Relaxed structures: GeSi5

Hydrostatic pressure was applied to GeSi5. The atoms and the lattice relaxed at each pressure.

GeSi5 (P3m1), at 1 GPa, relaxed in PBEsol (GPAW):
{"group": "P3m1", "cell": {"a": 3.862, "c": 9.447}, "sites": [["Ge", "1a", 0, 0, 0.5], ["Si", "1a", 0, 0, 0.7539], ["Si", "1b", "1/3", "2/3", 0.0836], ["Si", "1b", "1/3", "2/3", 0.8348], ["Si", "1c", "2/3", "1/3", 0.1649], ["Si", "1c", "2/3", "1/3", 0.4128]]}

GeSi5 (P3m1), at 2 GPa, relaxed in PBEsol (GPAW):
{"group": "P3m1", "cell": {"a": 3.848, "c": 9.414}, "sites": [["Ge", "1a", 0, 0, 0.5], ["Si", "1a", 0, 0, 0.7539], ["Si", "1b", "1/3", "2/3", 0.0836], ["Si", "1b", "1/3", "2/3", 0.8348], ["Si", "1c", "2/3", "1/3", 0.1649], ["Si", "1c", "2/3", "1/3", 0.4128]]}

GeSi5 (P3m1), at 3 GPa, relaxed in PBEsol (GPAW):
{"group": "P3m1", "cell": {"a": 3.836, "c": 9.382}, "sites": [["Ge", "1a", 0, 0, 0.5001], ["Si", "1a", 0, 0, 0.7539], ["Si", "1b", "1/3", "2/3", 0.0836], ["Si", "1b", "1/3", "2/3", 0.8348], ["Si", "1c", "2/3", "1/3", 0.1649], ["Si", "1c", "2/3", "1/3", 0.4128]]}
